Computed properties of YCo2Ga2 (I4/mmm)

The starting structure is a calculated one from the Open Quantum Materials Database.

VASP relaxed the cell in r2SCAN, with PBE PAW potentials (Co, Ga_d, Y_sv), a 500 eV cutoff, Gaussian smearing of 0.1 eV. That geometry also served for the hybrid HSE06 (VASP) and RPA@r2SCAN (VASP). A copy was also relaxed with PBEsol (GPAW).

Computing times, on virtual CPUs of a shared AMD EPYC server
Method | k-points | One run
r2SCAN (VASP) | 10×10×10 | not given
r2SCAN (GPAW) | 10×10×10 | 4.9 min on 8 CPUs
PBEsol (GPAW) | 10×10×10 | 1.9 min on 4 CPUs
MGGAC (VASP) | 10×10×10 | not given
MS2 (GPAW) | 10×10×10 | 7.6 min on 4 CPUs
HSE06 (VASP) | 8×8×8 | not given
HSE12 (VASP) | 8×8×8 | not given
RPA@r2SCAN (VASP) | n/a | not given
PBEsol+DMFT (w2dynamics) | 12×12×12 | not given
One run is the wall time to compute the 5-atom cell from scratch, at fixed geometry with those k-points, plus any analysis of its bands, orbitals and charges, which differs between methods. HSE06 (VASP) takes its exact exchange from every second k-point along each axis. HSE12 (VASP) takes its exact exchange from every second k-point along each axis. The RPA's time for a cell covers about twenty starts of its program, on the primitive cell and several k-meshes, which count as one run. DMFT's k-points and times are for primitive cells, which can have fewer atoms, and one run covers its bands and all the iterations of its loop.

The properties listed below are for a state with no moment on Co. The RPA's numerical error is about 5 meV per atom in a crystal with a clear gap and 15 in one without, or at times three times that, so it doesn't resolve smaller differences. Its formation energies count from magnetic elements whose own energies can be 0.1 to 0.2 eV per atom off. HSE06 tends to make a metal's bands too wide and its moments too large, so a GGA is often nearer to measurement. The density of states is a broadened average over interpolated bands, and can be 20% or more from the value at the Fermi level itself.

The crystal is tetragonal (I4/mmm). Its primitive cell in POSCAR format:
YCo2Ga2
1.0
0 -4.0425 0
-4.0425 0 0
2.0213 -2.0213 -4.8565
Co Ga Y
2 2 1
Direct
0.75 0.75 0.5
0.25 0.25 0.5
0.3671 0.6329 0.2658
0.6329 0.3671 0.7342
0 0 0

At 0 K, the machine-learned potential PET-OMat-S finds no imaginary vibration in a supercell of 40 atoms.

Formation energy (eV/atom): r2SCAN gives −0.387, PBEsol gives −0.430, RPA@r2SCAN gives −0.418
Volume per atom (Å³): r2SCAN gives 15.87, PBEsol gives 15.74
Density of states at E_F (states/eV per atom): r2SCAN gives 0.49, HSE06 gives 0.37, PBEsol gives 0.61

It has no band gap in r2SCAN, and the states at the Fermi level are mainly Co d. It has none in HSE06 or HSE12 either. Dynamical mean-field theory (PBEsol+DMFT in w2dynamics; U = 7.3 eV and J = 0.88 eV on Co d) describes the paramagnet at 600 K. Such results depend on U and J. The paramagnet is a Fermi liquid. It has a mass enhancement of 1.3 and no large unscreened d moment.